Relaxed structures: CdMg3S2Se2

In CdMg3S2Se2 at 8 GPa, every Mg atom was replaced by Be, Cu or Hg. Each began in the structure of CdMg3S2Se2, and the atoms and the lattice relaxed at 8 GPa within its symmetry.

CdCu3S2Se2 (P3m1), at 8 GPa, relaxed in PBE:
{"group": "P3m1", "cell": {"a": 3.693, "c": 12.85}, "sites": [["Cd", "1a", 0, 0, 0.0283], ["Cu", "1a", 0, 0, 0.4855], ["Cu", "1b", "1/3", "2/3", 0.2638], ["Cu", "1c", "2/3", "1/3", 0.737], ["S", "1a", 0, 0, 0.2153], ["S", "1b", "1/3", "2/3", 0.439], ["Se", "1a", 0, 0, 0.6664], ["Se", "1c", "2/3", "1/3", 0.9146]]}
